Relaxed structures: Sn

Films of Sn with (0001) faces were cut to different thicknesses. Hydrogen caps every broken bond. The in-plane lattice was held at the bulk's, and all atoms relaxed.

The (0001) surface of Sn (P63/mmc), 11.3 Å film, hydrogen-capped, relaxed in PBEsol (Quantum ESPRESSO):
8
Lattice="4.6038 0 0 -2.3019 3.987 0 0 0 25.0009" pbc="T T F"
H 2.302 1.329 6.563
Sn 2.302 1.329 8.298
Sn 0 2.658 9.199
Sn 0 2.658 12.025
Sn 2.302 1.329 12.976
Sn 2.302 1.329 15.802
Sn 0 2.658 16.703
H 0 2.658 18.438
